CsRbZnSe (F-43m)

CsRbZnSe was built from CsRbHgTe (F-43m) by replacing Hg by Zn, then replacing Te by Se.

Method
Structure relaxed by r2SCAN in our DFT code. Also run on that structure: the hybrid HSE06 (our DFT code). Relaxed separately: PBEsol (our DFT code) and the machine-learned potential PET-OMat-S.

Computing times, on virtual CPUs of a shared AMD EPYC server
Method | k-points | One run
r2SCAN (our DFT code) | 6×6×6 | 44 s on 1 CPU
PBEsol (our DFT code) | 6×6×6 | 16 s on 1 CPU
r2SCAN+D3(BJ)-ATM (our DFT code) | 6×6×6 | 19 s on 1 CPU
TASK (VASP) | 6×6×6 | not given
revM11 (VASP) | 3×3×3 | not given
HSE06 (our DFT code) | 3×3×3 | 39 s on 1 CPU
PET-OMat-S | n/a | under 1 s on 1 CPU
One run is the wall time to compute the 4-atom cell from scratch, at fixed geometry with those k-points, plus any analysis of its bands, orbitals and charges, which differs between methods.

A machine-learned potential finds that this structure, once disturbed, distorts and gains at least 53 meV per atom.

Properties
Property | r2SCAN | HSE06 | PBEsol | PET-OMat-S
Band gap (eV) | 2.00 | 2.38 | 1.66 | n/a
Formation energy (eV/atom) | −0.647 | n/a | −0.500 | −0.554
Volume per atom (Å³) | 37.33 | n/a | 34.99 | 38.68
Mean static permittivity | 19.0 | n/a | 20.8 | n/a
Bulk modulus (GPa) | n/a | n/a | 16 | 13
Harmonic-mean electron mass (m_e) | 0.372 | n/a | 0.323 | n/a
Harmonic-mean hole mass (m_e) | 0.95 | n/a | 0.89 | n/a
Long-wavelength refractive index | 2.40 | n/a | 2.61 | n/a
Shear modulus (GPa) | n/a | n/a | 8 | 6

In r2SCAN the gap is indirect; the valence edge is mainly Se p. revM11 typically makes a semiconductor's gap 4.3 eV too wide. The hybrid revM11 in the program VASP disagrees on the band gap, giving 6.77 eV.

Stability
At 0 K, r2SCAN finds no imaginary vibration at the zone centre, though PET-OMat-S finds a vibration that is very soft or unstable.

Structure
The crystal is cubic (F-43m). Its primitive cell in extended XYZ format, in Å:
4
Lattice="4.2106 0 4.2107 0 -4.2107 4.2107 4.2106 -4.2107 0" pbc="T T T"
Rb 4.211 -4.211 4.211
Se 6.316 -6.316 6.316
Cs 0 0 0
Zn 2.105 -2.105 2.105